Crystal record: IrCuC4 (Pmm2)

This crystal was built from RuCuC4 (Pmm2; itself made from RuB2 by substitution) by replacing Ru by Ir.

Method
The geometry is from PBEsol (VASP, 520 eV cutoff) under symmetry constraints. Values from the machine-learned potential PET-OMat-S follow a separate relaxation.

Computing times, on virtual CPUs of a shared server
Method | k-points | One run
PBEsol (VASP) | 14×8×7 | 1.9 min on 1 CPU
LAK (VASP) | 14×8×7 | 6.2 min on 4 CPUs
PET-OMat-S | n/a | under 1 s on 1 CPU
One run is the wall time to compute the 6-atom cell from scratch, at fixed geometry with those k-points, plus any analysis of its bands, orbitals and charges, which differs between methods.

The density of states is a broadened average over interpolated bands, and can be 20% or more from the value at the Fermi level itself. The formation energy's elemental references include diamond-cubic C.

Structure
The crystal is orthorhombic (Pmm2). Its primitive cell in POSCAR format:
IrCuC4
1.0
-2.4982 0 0
0 -4.2714 0
0 0 5.4087
C Cu Ir
4 1 1
Direct
0 0.1695 0.4762
0.5 0.3351 0.5149
0 0.8305 0.4762
0.5 0.6649 0.5149
0.5 0.5 0.929
0 0 0.0888

Properties
Formation energy (eV/atom): PBEsol gives 0.441, PET-OMat-S gives 0.389
Volume per atom (Å³): PBEsol gives 9.62, PET-OMat-S gives 9.92
Bulk modulus (GPa): PET-OMat-S gives 200
Density of states at E_F (states/eV per atom): PBEsol gives 0.44

It has no band gap in PBEsol, and the states at the Fermi level are mainly Ir d.

Stability
At 0 K, PET-OMat-S finds no imaginary vibration in a supercell of 48 atoms. In PBEsol it is unstable against its elements.